Relaxed structures: Pb5S4Se

Films of Pb5S4Se with (11-20) faces were cut to different thicknesses. Each has the bulk's composition, and bare surfaces. Indices refer to the conventional cell of the ordered crystal (R-3m). On the cubic axes of the simpler crystal in which S and Se aren't told apart, (11-20) is of the type {110}. The in-plane lattice was held at the bulk's, and all atoms relaxed.

Pb5S4Se (R-3m), relaxed in PBE (Quantum ESPRESSO):
{"group": "R-3m", "cell": {"a": 4.274, "c": 52.354}, "sites": [["Pb", "3b", 0, 0, 0.5], ["Pb", "6c", 0, 0, 0.101], ["Pb", "6c", 0, 0, 0.298], ["S", "6c", 0, 0, 0.1995], ["S", "6c", 0, 0, 0.4014], ["Se", "3a", 0, 0, 0]]}

The (11-20) surface of Pb5S4Se (R-3m), 4.3 Å film, relaxed in PBE (Quantum ESPRESSO):
20
Lattice="17.6252 -0.0001 0 -1.0364 7.3299 0 0 0 15.1384" pbc="T T F"
Pb 11.882 2.98 6.549
Pb 4.707 4.35 6.549
Pb 8.813 0 6.552
Pb 1.627 1.37 6.592
Se -0.518 3.665 6.646
Pb 14.962 5.96 6.592
S 13.936 0.79 6.883
S 6.757 2.177 6.886
S 9.831 5.152 6.886
S 2.653 6.54 6.883
S 10.35 1.487 8.252
S 3.171 2.875 8.256
S 13.418 4.455 8.256
S 6.239 5.842 8.252
Se 0 0 8.493
Pb 15.48 2.295 8.546
Pb 1.109 5.035 8.546
Pb 5.225 0.685 8.59
Pb 8.294 3.665 8.586
Pb 11.363 6.644 8.59

The (11-20) surface of Pb5S4Se (R-3m), 6.4 Å film, relaxed in PBE (Quantum ESPRESSO):
30
Lattice="17.6252 -0.0001 0 -1.0364 7.3299 0 0 0 17.2769" pbc="T T F"
Se -0.518 3.665 6.52
S 14.137 0.577 6.601
Pb 1.702 1.394 6.567
S 6.784 2.175 6.604
Pb 11.657 3.315 6.613
Pb 4.932 4.015 6.613
S 9.805 5.155 6.604
Pb 14.887 5.936 6.567
S 2.452 6.753 6.601
Pb 8.813 0 6.729
Se 0 0 8.638
Pb 5.005 0.486 8.638
S 10.296 1.492 8.638
Pb 15.575 2.299 8.638
S 3.324 2.923 8.638
Pb 8.294 3.665 8.638
S 13.265 4.406 8.638
Pb 1.014 5.031 8.638
S 6.293 5.838 8.638
Pb 11.584 6.844 8.638
Pb 8.813 0 10.548
S 14.137 0.577 10.675
Pb 1.702 1.394 10.709
S 6.784 2.175 10.673
Pb 11.657 3.315 10.664
Pb 4.932 4.015 10.664
S 9.805 5.155 10.673
Pb 14.887 5.936 10.709
S 2.452 6.753 10.675
Se -0.518 3.665 10.757

The (11-20) surface of Pb5S4Se (R-3m), 8.6 Å film, relaxed in PBE (Quantum ESPRESSO):
40
Lattice="17.6252 -0.0001 0 -1.0364 7.3299 0 0 0 19.4153" pbc="T T F"
Se -0.518 3.665 6.433
Pb 8.813 0 6.488
Pb 1.674 1.402 6.459
Pb 11.87 2.972 6.483
Pb 4.718 4.358 6.483
Pb 14.914 5.928 6.459
S 13.924 0.755 6.662
S 6.758 2.187 6.699
S 9.831 5.143 6.699
S 2.665 6.575 6.662
S 10.349 1.478 8.23
S 3.164 2.895 8.22
S 13.424 4.434 8.22
S 6.24 5.851 8.23
Se 0 0 8.331
Pb 5.212 0.704 8.447
Pb 15.499 2.265 8.364
Pb 1.09 5.065 8.364
Pb 11.376 6.626 8.447
Pb 8.294 3.665 8.457
Pb 8.813 0 10.958
Pb 11.895 2.961 10.968
Pb 4.694 4.369 10.968
Pb 1.608 1.4 11.051
Se -0.518 3.665 11.084
Pb 14.981 5.93 11.051
S 13.943 0.77 11.195
S 6.758 2.187 11.186
S 9.83 5.143 11.186
S 2.646 6.56 11.195
S 10.349 1.478 12.716
S 6.24 5.852 12.716
S 3.183 2.91 12.754
S 13.406 4.42 12.754
Pb 5.237 0.693 12.932
Pb 8.294 3.665 12.928
Pb 11.352 6.637 12.932
Se 0 0 12.983
Pb 15.433 2.263 12.957
Pb 1.156 5.067 12.957
